Relaxed structures: MgCdZn3O5

In MgCdZn3O5, every O atom was replaced by S or Te. Each began in the structure of MgCdZn3O5, and the atoms and the lattice relaxed within its symmetry.

MgCdZn3O5 (R3m), relaxed in HSE06 (our DFT code):
{"group": "R3m", "cell": {"a": 3.285, "c": 40.794}, "sites": [["Cd", "3a", 0, 0, 0.5988], ["Mg", "3a", 0, 0, 0.0043], ["O", "3a", 0, 0, 0.1475], ["O", "3a", 0, 0, 0.3527], ["O", "3a", 0, 0, 0.5449], ["O", "3a", 0, 0, 0.7502], ["O", "3a", 0, 0, 0.9565], ["Zn", "3a", 0, 0, 0.1958], ["Zn", "3a", 0, 0, 0.4009], ["Zn", "3a", 0, 0, 0.7984]]}

MgCdZn3O5 (R3m), relaxed in BEEF-vdW (VASP):
{"group": "R3m", "cell": {"a": 3.341, "c": 41.552}, "sites": [["Cd", "3a", 0, 0, 0.4012], ["Mg", "3a", 0, 0, 0.9955], ["O", "3a", 0, 0, 0.0429], ["O", "3a", 0, 0, 0.2499], ["O", "3a", 0, 0, 0.4553], ["O", "3a", 0, 0, 0.6475], ["O", "3a", 0, 0, 0.8526], ["Zn", "3a", 0, 0, 0.2016], ["Zn", "3a", 0, 0, 0.5993], ["Zn", "3a", 0, 0, 0.8043]]}

MgCdZn3S5 (R3m), relaxed in HSE06 (our DFT code):
{"group": "R3m", "cell": {"a": 3.925, "c": 48.453}, "sites": [["Cd", "3a", 0, 0, 0.4024], ["Mg", "3a", 0, 0, 0.997], ["S", "3a", 0, 0, 0.0474], ["S", "3a", 0, 0, 0.249], ["S", "3a", 0, 0, 0.4546], ["S", "3a", 0, 0, 0.6461], ["S", "3a", 0, 0, 0.8519], ["Zn", "3a", 0, 0, 0.2005], ["Zn", "3a", 0, 0, 0.5977], ["Zn", "3a", 0, 0, 0.8034]]}

MgCdZn3S5 (R3m), relaxed in BEEF-vdW (VASP):
{"group": "R3m", "cell": {"a": 3.963, "c": 48.951}, "sites": [["Cd", "3a", 0, 0, 0.5977], ["Mg", "3a", 0, 0, 0.0033], ["S", "3a", 0, 0, 0.148], ["S", "3a", 0, 0, 0.3539], ["S", "3a", 0, 0, 0.5451], ["S", "3a", 0, 0, 0.751], ["S", "3a", 0, 0, 0.9531], ["Zn", "3a", 0, 0, 0.1964], ["Zn", "3a", 0, 0, 0.4022], ["Zn", "3a", 0, 0, 0.7994]]}

MgCdZn3Te5 (R3m), relaxed in HSE06 (our DFT code):
{"group": "R3m", "cell": {"a": 4.439, "c": 54.777}, "sites": [["Cd", "3a", 0, 0, 0.5975], ["Mg", "3a", 0, 0, 0.0021], ["Te", "3a", 0, 0, 0.1486], ["Te", "3a", 0, 0, 0.3539], ["Te", "3a", 0, 0, 0.5459], ["Te", "3a", 0, 0, 0.7512], ["Te", "3a", 0, 0, 0.9511], ["Zn", "3a", 0, 0, 0.1972], ["Zn", "3a", 0, 0, 0.4026], ["Zn", "3a", 0, 0, 0.7999]]}

MgCdZn3Te5 (R3m), relaxed in BEEF-vdW (VASP):
{"group": "R3m", "cell": {"a": 4.507, "c": 55.52}, "sites": [["Cd", "3a", 0, 0, 0.4024], ["Mg", "3a", 0, 0, 0.9977], ["Te", "3a", 0, 0, 0.0485], ["Te", "3a", 0, 0, 0.2489], ["Te", "3a", 0, 0, 0.4541], ["Te", "3a", 0, 0, 0.6463], ["Te", "3a", 0, 0, 0.8515], ["Zn", "3a", 0, 0, 0.2003], ["Zn", "3a", 0, 0, 0.5976], ["Zn", "3a", 0, 0, 0.8028]]}
